Relaxed structures: InAlAsSb

In InAlAsSb, one As atom in 7 was replaced by S or Ge. All runs used one cell of 28 atoms, in which the atoms and the lattice relaxed.

S substituting for As in InAlAsSb (R3m), 1 in 7, relaxed in PBEsol (GPAW):
{"group": "R3", "cell": {"a": 11.395, "c": 21.2}, "sites": [["Al", "3a", 0, 0, 0.3697], ["Al", "9b", 0.0477, 0.8093, 0.0357], ["Al", "9b", 0.1441, 0.4296, 0.3701], ["As", "9b", 0.0481, 0.8094, 0.6714], ["As", "9b", 0.1418, 0.4279, 0.0057], ["In", "3a", 0, 0, 0.8796], ["In", "9b", 0.0444, 0.8076, 0.5472], ["In", "9b", 0.1426, 0.4293, 0.8817], ["S", "3a", 0, 0, 0.0049], ["Sb", "3a", 0, 0, 0.494], ["Sb", "9b", 0.0462, 0.8109, 0.1601], ["Sb", "9b", 0.1418, 0.4264, 0.4954]]}

Ge substituting for As in InAlAsSb (R3m), 1 in 7, relaxed in PBEsol (GPAW):
{"group": "R3", "cell": {"a": 11.29, "c": 21.479}, "sites": [["Al", "3a", 0, 0, 0.6313], ["Al", "9b", 0.0469, 0.2382, 0.2976], ["Al", "9b", 0.1446, 0.7145, 0.6313], ["As", "9b", 0.0471, 0.2369, 0.6626], ["As", "9b", 0.1426, 0.7131, 0.9947], ["Ge", "3a", 0, 0, 0.9924], ["In", "3a", 0, 0, 0.1127], ["In", "9b", 0.0483, 0.238, 0.7852], ["In", "9b", 0.1449, 0.7176, 0.1169], ["Sb", "3a", 0, 0, 0.5068], ["Sb", "9b", 0.0462, 0.2344, 0.1738], ["Sb", "9b", 0.1408, 0.7159, 0.5067]]}
